Relaxed structures: Cd4SSe2Te

In Cd4SSe2Te, every Cd atom was replaced by Zn or Hg. Each began in the structure of Cd4SSe2Te, and the atoms and the lattice relaxed within its symmetry.

Cd4SSe2Te (Pmm2), relaxed in r2SCAN (our DFT code):
{"group": "Pmm2", "cell": {"a": 4.38, "b": 4.381, "c": 12.266}, "sites": [["Cd", "1a", 0, 0, 0.5085], ["Cd", "1a", 0, 0, 0.9763], ["Cd", "1d", 0.5, 0.5, 0.2611], ["Cd", "1d", 0.5, 0.5, 0.754], ["S", "1b", 0, 0.5, 0.8647], ["Se", "1b", 0, 0.5, 0.3851], ["Se", "1c", 0.5, 0, 0.6314], ["Te", "1c", 0.5, 0, 0.1188]]}

Cd4SSe2Te (Pmm2), relaxed in LDA (CP2K):
{"group": "Pmm2", "cell": {"a": 4.312, "b": 4.313, "c": 12.093}, "sites": [["Cd", "1a", 0, 0, 0.5082], ["Cd", "1a", 0, 0, 0.977], ["Cd", "1d", 0.5, 0.5, 0.2612], ["Cd", "1d", 0.5, 0.5, 0.7535], ["S", "1b", 0, 0.5, 0.865], ["Se", "1b", 0, 0.5, 0.3849], ["Se", "1c", 0.5, 0, 0.631], ["Te", "1c", 0.5, 0, 0.1192]]}

Zn4SSe2Te (Pmm2), relaxed in r2SCAN (our DFT code):
{"group": "Pmm2", "cell": {"a": 4.047, "b": 4.048, "c": 11.364}, "sites": [["S", "1b", 0, 0.5, 0.8645], ["Se", "1b", 0, 0.5, 0.3853], ["Se", "1c", 0.5, 0, 0.6315], ["Te", "1c", 0.5, 0, 0.1187], ["Zn", "1a", 0, 0, 0.5087], ["Zn", "1a", 0, 0, 0.9754], ["Zn", "1d", 0.5, 0.5, 0.2616], ["Zn", "1d", 0.5, 0.5, 0.7543]]}

Hg4SSe2Te (Pmm2), relaxed in LDA (CP2K):
{"group": "Pmm2", "cell": {"a": 4.337, "b": 4.338, "c": 12.173}, "sites": [["Hg", "1a", 0, 0, 0.0231], ["Hg", "1a", 0, 0, 0.4916], ["Hg", "1d", 0.5, 0.5, 0.2457], ["Hg", "1d", 0.5, 0.5, 0.7394], ["S", "1c", 0.5, 0, 0.1348], ["Se", "1b", 0, 0.5, 0.3687], ["Se", "1c", 0.5, 0, 0.6155], ["Te", "1b", 0, 0.5, 0.8812]]}

Hg4SSe2Te (Pmm2), held on the lattice of Cd4SSe2Te, relaxed in r2SCAN (our DFT code):
{"group": "Pmm2", "cell": {"a": 4.38, "b": 4.381, "c": 12.268}, "sites": [["Hg", "1a", 0, 0, 0.5083], ["Hg", "1a", 0, 0, 0.9776], ["Hg", "1d", 0.5, 0.5, 0.2599], ["Hg", "1d", 0.5, 0.5, 0.7544], ["S", "1b", 0, 0.5, 0.8653], ["Se", "1b", 0, 0.5, 0.3844], ["Se", "1c", 0.5, 0, 0.6313], ["Te", "1c", 0.5, 0, 0.1189]]}

Hg4SSe2Te (Pmm2), held on the lattice of Cd4SSe2Te, relaxed in PBEsol (our DFT code):
{"group": "Pmm2", "cell": {"a": 4.337, "b": 4.338, "c": 12.17}, "sites": [["Hg", "1a", 0, 0, 0.5081], ["Hg", "1a", 0, 0, 0.9775], ["Hg", "1d", 0.5, 0.5, 0.2598], ["Hg", "1d", 0.5, 0.5, 0.7547], ["S", "1b", 0, 0.5, 0.8656], ["Se", "1b", 0, 0.5, 0.3841], ["Se", "1c", 0.5, 0, 0.6313], ["Te", "1c", 0.5, 0, 0.1188]]}

Hg4SSe2Te (Pmm2), held on the lattice of Cd4SSe2Te, relaxed in LDA (CP2K):
{"group": "Pmm2", "cell": {"a": 4.312, "b": 4.313, "c": 12.093}, "sites": [["Hg", "1a", 0, 0, 0.5084], ["Hg", "1a", 0, 0, 0.9766], ["Hg", "1d", 0.5, 0.5, 0.2607], ["Hg", "1d", 0.5, 0.5, 0.7543], ["S", "1b", 0, 0.5, 0.8652], ["Se", "1b", 0, 0.5, 0.3846], ["Se", "1c", 0.5, 0, 0.6314], ["Te", "1c", 0.5, 0, 0.1188]]}
